Tetragonal Cs2AgSnBr5Cl from first principles

Cs2AgSnBr5Cl was modelled from Cs2AgPbCl6 (I4/m) by replacing 83.3% of the Cl by Br in an ordered pattern, then replacing Pb by Sn.

How was it computed?
We optimised the atoms and lattice with plane-wave r2SCAN in our DFT code, keeping the symmetry. For comparison we relaxed it with the hybrid HSE06 (our DFT code) and PBEsol (our DFT code).

Computing times, on virtual CPUs of a shared AMD EPYC server
Method | k-points | One run
r2SCAN (our DFT code) | 6×6×6 | 1.8 min on 1 CPU
PBEsol (our DFT code) | 6×6×6 | 79 s on 1 CPU
LAK (VASP) | 6×6×6 | not given
OFR2 (VASP) | 6×6×6 | not given
HSE03 (our DFT code) | 6×6×6 | 70 s on 12 CPUs
HSE06 (our DFT code) | 6×6×6 | 63 s on 12 CPUs
One run is the wall time to compute the 10-atom cell from scratch, at fixed geometry with those k-points, plus any analysis of its bands, orbitals and charges, which differs between methods.

The formation energy's elemental references include the Br2 molecule. HSE06 tends to make a metal's bands too wide and its moments too large, so a GGA is often nearer to measurement. The density of states is a broadened average over interpolated bands, and can be 20% or more from the value at the Fermi level itself.

What does the calculation predict?
Property | Method and value
Formation energy (eV/atom) | r2SCAN gives −1.428, HSE06 gives −1.281, PBEsol gives −1.285
Volume per atom (Å³) | r2SCAN gives 33.79, HSE06 gives 34.39, PBEsol gives 32.48
Bulk modulus (GPa) | r2SCAN gives 27, HSE06 gives 23, PBEsol gives 29
Density of states at E_F (states/eV per atom) | r2SCAN gives 0.13, HSE06 gives 0.14, PBEsol gives 0.12
Shear modulus (GPa) | r2SCAN gives 12, HSE06 gives 10, PBEsol gives 12
Debye temperature from elasticity (K) | r2SCAN gives 165, HSE06 gives 150, PBEsol gives 164

It has no band gap in r2SCAN, and the states at the Fermi level are mainly Br p and Sn s. It has none in HSE03 or HSE06 either.

What is known of its stability?
At 0 K, PBEsol finds no imaginary vibration at the zone centre.

Where are the atoms?
The crystal is tetragonal (I4mm). Its primitive cell in fractional coordinates:
a, b, c = 7.791, 7.791, 7.791 Å; α, β, γ = 119.29°, 119.29°, 91.23°
Br 0.249 0.249 0
Br 0.2517 0.2517 0.5003
Br 0.7514 0.7514 0.4997
Br 0.2517 0.7514 0
Br 0.7514 0.2517 0
Cl 0.746 0.746 0
Ag 0.9924 0.9924 0
Cs 0.7512 0.2512 0.5
Cs 0.2512 0.7512 0.5
Sn 0.5039 0.5039 0